Relaxed structures: Sn2HgS3

One point defect at a time was put into Sn2HgS3: Sn-on-S antisite (next to 4 Hg and 2 Sn); S-on-Sn antisite; Hg vacancy. The perfect cell has 30 atoms. Its lattice was held, and the atoms relaxed.

A neutral Sn-on-S antisite (next to 4 Hg and 2 Sn) in Sn2HgS3 (I4/mmm), 30-atom cell, relaxed in r2SCAN:
{"group": "I4/m", "cell": {"a": 8.91, "c": 17.536}, "sites": [["Hg", "2b", 0, 0, 0.5], ["Hg", "8h", 0.1059, 0.7046, 0], ["S", "4e", 0, 0, 0.3186], ["S", "8h", 0.064, 0.7094, 0.5], ["S", "16i", 0.0989, 0.7045, 0.1773], ["Sn", "2a", 0, 0, 0], ["Sn", "4e", 0, 0, 0.1716], ["Sn", "16i", 0.1014, 0.6964, 0.3362]]}

A neutral Sn-on-S antisite (next to 4 Hg and 2 Sn) in Sn2HgS3 (I4/mmm), 30-atom cell, relaxed in PBEsol:
{"group": "I4/m", "cell": {"a": 8.828, "c": 17.245}, "sites": [["Hg", "2a", 0, 0, 0], ["Hg", "8h", 0.1041, 0.7008, 0.5], ["S", "4e", 0, 0, 0.178], ["S", "8h", 0.0709, 0.709, 0], ["S", "16i", 0.0994, 0.7038, 0.3244], ["Sn", "2b", 0, 0, 0.5], ["Sn", "4e", 0, 0, 0.3281], ["Sn", "16i", 0.1014, 0.6966, 0.1634]]}

A neutral S-on-Sn antisite in Sn2HgS3 (I4/mmm), 30-atom cell, relaxed in r2SCAN:
{"group": "I4", "cell": {"a": 8.91, "c": 17.536}, "sites": [["Hg", "2a", 0, 0, 0.5889], ["Hg", "8c", 0.1004, 0.6959, 0.0895], ["S", "2a", 0, 0, 0.0591], ["S", "2a", 0, 0, 0.404], ["S", "2a", 0, 0, 0.7517], ["S", "2a", 0, 0, 0.9465], ["S", "8c", 0.0997, 0.7007, 0.5741], ["S", "8c", 0.1009, 0.677, 0.9083], ["S", "8c", 0.1027, 0.7009, 0.2534], ["Sn", "2a", 0, 0, 0.2541], ["Sn", "8c", 0.098, 0.7022, 0.7536], ["Sn", "8c", 0.1026, 0.6944, 0.4205]]}

A neutral S-on-Sn antisite in Sn2HgS3 (I4/mmm), 30-atom cell, relaxed in PBEsol:
{"group": "I4", "cell": {"a": 8.828, "c": 17.245}, "sites": [["Hg", "2a", 0, 0, 0.5888], ["Hg", "8c", 0.0995, 0.6952, 0.087], ["S", "2a", 0, 0, 0.0583], ["S", "2a", 0, 0, 0.4042], ["S", "2a", 0, 0, 0.7532], ["S", "2a", 0, 0, 0.9428], ["S", "8c", 0.1014, 0.6821, 0.9107], ["S", "8c", 0.1016, 0.6999, 0.254], ["S", "8c", 0.102, 0.7012, 0.5779], ["Sn", "2a", 0, 0, 0.2508], ["Sn", "8c", 0.0987, 0.703, 0.7513], ["Sn", "8c", 0.1014, 0.6954, 0.4199]]}

A neutral Hg vacancy in Sn2HgS3 (I4/mmm), 30-atom cell, relaxed in r2SCAN:
{"group": "I4/m", "cell": {"a": 8.91, "c": 17.536}, "sites": [["Hg", "8h", 0.1033, 0.7097, 0.5], ["S", "2b", 0, 0, 0.5], ["S", "4e", 0, 0, 0.171], ["S", "8h", 0.1272, 0.6752, 0], ["S", "16i", 0.1016, 0.6998, 0.3268], ["Sn", "4e", 0, 0, 0.335], ["Sn", "16i", 0.1005, 0.7021, 0.1644]]}

A neutral Hg vacancy in Sn2HgS3 (I4/mmm), 30-atom cell, relaxed in PBEsol:
{"group": "I4/m", "cell": {"a": 8.828, "c": 17.245}, "sites": [["Hg", "8h", 0.1062, 0.7055, 0], ["S", "2a", 0, 0, 0], ["S", "4e", 0, 0, 0.3298], ["S", "8h", 0.1219, 0.6753, 0.5], ["S", "16i", 0.1014, 0.6994, 0.172], ["Sn", "4e", 0, 0, 0.1639], ["Sn", "16i", 0.0999, 0.702, 0.3365]]}
